Relaxed structures: SnGeSi2O8

Biaxial strain was applied to SnGeSi2O8 in the (001) plane. Positive strain is tensile. Indices refer to the conventional cell of the ordered crystal (P1). The atoms and the rest of the lattice relaxed, so that the only stress is the imposed one.

SnGeSi2O8 (P1), -0.5% biaxial strain in the (001) plane, relaxed in PBE (VASP):
12
Lattice="0.0275 -5.1207 0.0014 5.1317 0 0.0003 -0.0247 0.0251 7.4251" pbc="T T T"
O 3.102 -2.464 0.325
Si 1.606 -2.212 0.902
O 1.509 -0.63 1.306
O 1.349 -3.092 2.259
Ge 1.008 -4.771 2.665
O 4.402 -4.964 2.928
O 1.669 -0.064 4.239
Sn 3.585 -0.293 4.671
O 3.866 -2.173 5.16
O 4.054 -4.496 6.341
Si 4.149 -2.883 6.612
O 0.51 -2.531 7.153

SnGeSi2O8 (P1), +0.5% biaxial strain in the (001) plane, relaxed in PBE (VASP):
12
Lattice="0.0278 -5.1721 -0.0013 5.1833 0 0 -0.0254 0.0292 7.4047" pbc="T T T"
O 3.083 -2.495 0.283
Si 1.603 -2.247 0.902
O 1.531 -0.669 1.325
O 1.383 -3.156 2.246
Ge 1.034 -4.832 2.66
O 4.479 -5.011 2.923
O 1.714 -0.059 4.232
Sn 3.63 -0.285 4.655
O 3.923 -2.164 5.137
O 4.098 -4.506 6.304
Si 4.171 -2.894 6.585
O 0.464 -2.538 7.167

SnGeSi2O8 (P1), +1% biaxial strain in the (001) plane, relaxed in PBE (VASP):
12
Lattice="0.0279 -5.1979 -0.0021 5.2091 0 -0.0003 -0.026 0.0305 7.3971" pbc="T T T"
O 3.065 -2.515 0.256
Si 1.599 -2.265 0.903
O 1.548 -0.688 1.338
O 1.4 -3.188 2.241
Ge 1.05 -4.862 2.66
O 4.519 -5.038 2.921
O 1.738 -0.056 4.229
Sn 3.656 -0.282 4.648
O 3.952 -2.16 5.128
O 4.126 -4.512 6.285
Si 4.18 -2.901 6.574
O 0.433 -2.537 7.184

SnGeSi2O8 (P1), +1% biaxial strain in the (001) plane, other dimensions held, relaxed in PBE (VASP):
12
Lattice="0.0279 -5.1979 0 5.2091 0 0 -0.0256 0.0275 7.4148" pbc="T T T"
O 3.059 -2.518 0.253
Si 1.596 -2.267 0.907
O 1.55 -0.691 1.344
O 1.4 -3.191 2.245
Ge 1.052 -4.864 2.668
O 4.523 -5.042 2.934
O 1.743 -0.055 4.236
Sn 3.659 -0.283 4.659
O 3.953 -2.16 5.145
O 4.128 -4.513 6.299
Si 4.178 -2.902 6.591
O 0.428 -2.538 7.208
